Relaxed structures: Ti5Co6Zn

Films of Ti5Co6Zn with (001) faces were cut to different thicknesses. Each has the bulk's composition, and bare surfaces. Indices refer to the conventional cell of the ordered crystal (Immm). On the cubic axes of the simpler crystal in which Ti and Zn aren't told apart, (001) is of the type {110}. The in-plane lattice was held at the bulk's, and all atoms relaxed.

Ti5Co6Zn (Immm), spin-polarized, relaxed in r2SCAN:
{"group": "Immm", "cell": {"a": 4.179, "b": 5.931, "c": 12.545}, "sites": [["Co", "4h", 0, 0.262, 0.5], ["Co", "8l", 0, 0.2443, 0.1707], ["Ti", "2a", 0, 0, 0], ["Ti", "4i", 0, 0, 0.341], ["Ti", "4j", 0, 0.5, 0.3316], ["Zn", "2d", 0, 0.5, 0]]}

The (001) surface of Ti5Co6Zn (Immm), 6.2 Å film, spin-polarized, relaxed in PBEsol:
12
Lattice="5.8502 0 0 0 4.1211 0 0 0 17.2204" pbc="T T F"
Ti 2.925 0 6.425
Ti 0 0 6.67
Co 1.524 2.061 6.715
Co 4.326 2.061 6.715
Co 1.531 0 8.61
Co 4.319 0 8.61
Zn 0 2.061 8.61
Ti 2.925 2.061 8.61
Co 1.524 2.061 10.506
Co 4.326 2.061 10.506
Ti 0 0 10.55
Ti 2.925 0 10.796

The (001) surface of Ti5Co6Zn (Immm), 6.2 Å film, spin-polarized, relaxed in r2SCAN (doubtful):
12
Lattice="5.93 0 0 0 4.1796 0 0 0 17.2204" pbc="T T F"
Ti 2.965 0 6.409
Ti 0 0 6.665
Co 1.522 2.09 6.655
Co 4.408 2.09 6.655
Co 1.564 0 8.61
Co 4.366 0 8.61
Zn 0 2.09 8.61
Ti 2.965 2.09 8.61
Ti 0 0 10.556
Co 1.522 2.09 10.565
Co 4.408 2.09 10.565
Ti 2.965 0 10.811

The (001) surface of Ti5Co6Zn (Immm), 12.4 Å film, spin-polarized, relaxed in PBEsol:
24
Lattice="5.8502 0 0 0 4.1211 0 0 0 23.4067" pbc="T T F"
Ti 2.925 0 6.417
Ti 0 0 6.667
Co 1.51 2.061 6.756
Co 4.34 2.061 6.756
Co 1.542 0 8.618
Co 4.308 0 8.618
Ti 2.925 2.061 8.587
Zn 0 2.061 8.686
Ti 0 0 10.566
Ti 2.925 0 10.688
Co 1.504 2.061 10.759
Co 4.346 2.061 10.759
Co 1.421 0 12.648
Co 4.429 0 12.648
Ti 0 2.061 12.719
Ti 2.925 2.061 12.841
Zn 2.925 0 14.72
Ti 0 0 14.82
Co 1.383 2.061 14.788
Co 4.467 2.061 14.788
Co 1.415 0 16.651
Co 4.435 0 16.651
Ti 2.925 2.061 16.739
Ti 0 2.061 16.989

The (001) surface of Ti5Co6Zn (Immm), 12.4 Å film, spin-polarized, relaxed in r2SCAN (doubtful):
24
Lattice="5.93 0 0 0 4.1796 0 0 0 23.4067" pbc="T T F"
Ti 2.965 0 6.359
Ti 0 0 6.605
Co 1.516 2.09 6.636
Co 4.414 2.09 6.636
Ti 2.965 2.09 8.543
Co 1.556 0 8.554
Co 4.374 0 8.554
Zn 0 2.09 8.631
Ti 0 0 10.562
Ti 2.965 0 10.675
Co 1.518 2.09 10.717
Co 4.412 2.09 10.717
Co 1.447 0 12.69
Co 4.483 0 12.69
Ti 0 2.09 12.732
Ti 2.965 2.09 12.845
Zn 2.965 0 14.775
Ti 0 0 14.863
Co 1.409 2.09 14.852
Co 4.521 2.09 14.852
Co 1.449 0 16.771
Co 4.481 0 16.771
Ti 2.965 2.09 16.801
Ti 0 2.09 17.047

The (001) surface of Ti5Co6Zn (Immm), 18.6 Å film, spin-polarized, relaxed in PBEsol:
36
Lattice="5.8502 0 0 0 4.1211 0 0 0 29.593" pbc="T T F"
Ti 2.925 0 6.411
Ti 0 0 6.666
Co 1.51 2.061 6.751
Co 4.34 2.061 6.751
Co 1.542 0 8.614
Co 4.308 0 8.614
Ti 2.925 2.061 8.58
Zn 0 2.061 8.681
Ti 0 0 10.562
Ti 2.925 0 10.682
Co 1.506 2.061 10.751
Co 4.344 2.061 10.751
Co 1.427 0 12.672
Co 4.424 0 12.672
Ti 0 2.061 12.704
Ti 2.925 2.061 12.843
Ti 0 0 14.797
Zn 2.925 0 14.797
Co 1.376 2.061 14.797
Co 4.474 2.061 14.797
Ti 2.925 2.061 16.75
Co 1.427 0 16.921
Co 4.424 0 16.921
Ti 0 2.061 16.889
Co 1.506 2.061 18.842
Co 4.344 2.061 18.842
Ti 2.925 0 18.911
Ti 0 0 19.031
Zn 0 2.061 20.912
Co 1.542 0 20.979
Co 4.308 0 20.979
Ti 2.925 2.061 21.013
Co 1.51 2.061 22.842
Co 4.34 2.061 22.842
Ti 0 0 22.927
Ti 2.925 0 23.182

The (001) surface of Ti5Co6Zn (Immm), 18.6 Å film, spin-polarized, relaxed in r2SCAN (doubtful):
36
Lattice="5.93 0 0 0 4.1796 0 0 0 29.593" pbc="T T F"
Ti 2.965 0 6.314
Ti 0 0 6.561
Co 1.517 2.09 6.593
Co 4.413 2.09 6.593
Co 1.556 0 8.513
Co 4.374 0 8.513
Ti 2.965 2.09 8.496
Zn 0 2.09 8.587
Ti 0 0 10.523
Ti 2.965 0 10.628
Co 1.519 2.09 10.676
Co 4.411 2.09 10.676
Co 1.449 0 12.655
Co 4.481 0 12.655
Ti 0 2.09 12.683
Ti 2.965 2.09 12.804
Ti 0 0 14.797
Zn 2.965 0 14.797
Co 1.412 2.09 14.797
Co 4.518 2.09 14.797
Ti 2.965 2.09 16.789
Co 1.449 0 16.938
Co 4.481 0 16.938
Ti 0 2.09 16.91
Co 1.519 2.09 18.917
Co 4.411 2.09 18.917
Ti 2.965 0 18.965
Ti 0 0 19.07
Zn 0 2.09 21.006
Co 1.556 0 21.08
Co 4.374 0 21.08
Ti 2.965 2.09 21.097
Ti 0 0 23.032
Co 1.517 2.09 23
Co 4.413 2.09 23
Ti 2.965 0 23.279
